Relaxed structures: TaMoSe4

In a sheet of TaMoSe4, a fraction x of the Se atoms was replaced by S. Every composition used one cell of 6 atoms with 4 of these sites, and the atoms and the in-plane lattice relaxed.

A sheet of TaMoSe4, relaxed in LDA (VASP):
6
Lattice="5.7792 0 0 0 3.3336 0 0 0 16.367" pbc="T T F"
Se 3.876 0 6.527
Se 0.938 1.667 6.528
Mo 0.009 0 8.183
Ta 2.886 1.667 8.183
Se 3.876 0 9.84
Se 0.938 1.667 9.838

A sheet of TaMoSe4, relaxed in r2SCAN+rVV10 (VASP):
6
Lattice="5.8895 0 0 0 3.3969 0 0 0 16.367" pbc="T T F"
Se 3.941 0 6.516
Se 0.962 1.698 6.549
Mo 5.872 0 8.183
Ta 2.972 1.698 8.183
Se 0.962 1.698 9.817
Se 3.941 0 9.851

A sheet of TaMoSe3S, relaxed in r2SCAN (VASP):
6
Lattice="5.8476 0 0 0 3.3753 0 0 0 16.2809" pbc="T T F"
Se 3.913 0 6.46
Se 0.96 1.688 6.547
Mo 5.808 0 8.172
Ta 2.978 1.688 8.181
S 3.908 0 9.668
Se 0.951 1.688 9.815

A sheet of TaMoSe3S, relaxed in LDA (VASP):
6
Lattice="5.7254 0 0 0 3.3083 0 0 0 16.2809" pbc="T T F"
Se 3.835 0 6.461
Se 0.935 1.654 6.535
Mo 5.694 0 8.172
Ta 2.905 1.654 8.182
S 3.833 0 9.669
Se 0.928 1.654 9.824

A sheet of TaMoSe3S, relaxed in r2SCAN+rVV10 (VASP):
6
Lattice="5.8271 0 0 0 3.3657 0 0 0 16.2809" pbc="T T F"
Se 3.899 0 6.457
Se 0.956 1.683 6.543
Mo 5.788 0 8.172
Ta 2.967 1.683 8.181
S 3.895 0 9.671
Se 0.947 1.683 9.818

A sheet of TaMoSe2S2, relaxed in r2SCAN (VASP):
6
Lattice="5.7838 0 0 0 3.342 0 0 0 16.2353" pbc="T T F"
Se 3.879 0 6.396
S 0.946 1.671 6.652
Mo 5.772 0 8.128
Ta 2.915 1.671 8.112
S 3.865 0 9.607
Se 0.938 1.671 9.81

A sheet of TaMoSe2S2, relaxed in LDA (VASP):
6
Lattice="5.6671 0 0 0 3.2792 0 0 0 16.2353" pbc="T T F"
Se 3.806 0 6.4
S 0.919 1.64 6.641
Mo 5.662 0 8.127
Ta 2.847 1.64 8.114
S 3.794 0 9.609
Se 0.918 1.64 9.815

A sheet of TaMoSe2S2, relaxed in r2SCAN+rVV10 (VASP):
6
Lattice="5.7648 0 0 0 3.333 0 0 0 16.2353" pbc="T T F"
Se 3.866 0 6.394
S 0.942 1.666 6.649
Mo 5.753 0 8.128
Ta 2.907 1.666 8.112
S 3.852 0 9.61
Se 0.935 1.666 9.812

A sheet of TaMoSeS3, relaxed in r2SCAN (VASP):
6
Lattice="5.7343 0 0 0 3.3096 0 0 0 16.1896" pbc="T T F"
Se 3.843 0 6.413
S 0.937 1.655 6.612
Mo 0.01 0 8.125
Ta 2.864 1.655 8.134
S 3.842 0 9.629
S 0.928 1.655 9.655

A sheet of TaMoSeS3, relaxed in PBEsol (GPAW):
6
Lattice="5.6551 0 0 0 3.2674 0 0 0 16.1896" pbc="T T F"
Se 3.795 0 6.406
S 0.919 1.634 6.6
Mo 0.013 0 8.125
Ta 2.82 1.634 8.136
S 3.796 0 9.639
S 0.91 1.634 9.664

A sheet of TaMoSeS3, relaxed in LDA (VASP):
6
Lattice="5.6246 0 0 0 3.2495 0 0 0 16.1896" pbc="T T F"
Se 3.773 0 6.414
S 0.914 1.625 6.605
Mo 0.014 0 8.125
Ta 2.804 1.625 8.136
S 3.776 0 9.63
S 0.906 1.625 9.658

A sheet of TaMoSeS3, relaxed in r2SCAN+rVV10 (VASP):
6
Lattice="5.7163 0 0 0 3.3009 0 0 0 16.1896" pbc="T T F"
Se 3.831 0 6.41
S 0.934 1.65 6.609
Mo 0.009 0 8.125
Ta 2.858 1.65 8.134
S 3.83 0 9.633
S 0.925 1.65 9.657

A sheet of TaMoS4, relaxed in LDA (VASP):
6
Lattice="5.5782 0 0 0 3.2164 0 0 0 16.144" pbc="T T F"
S 3.742 0 6.522
S 0.903 1.608 6.541
Mo 5.571 0 8.072
Ta 2.802 1.608 8.072
S 3.742 0 9.622
S 0.903 1.608 9.603

A sheet of TaMoS4, relaxed in r2SCAN+rVV10 (VASP):
6
Lattice="5.6663 0 0 0 3.2661 0 0 0 16.144" pbc="T T F"
S 3.795 0 6.518
S 0.922 1.633 6.544
Mo 5.654 0 8.072
Ta 2.855 1.633 8.072
S 3.795 0 9.626
S 0.922 1.633 9.6
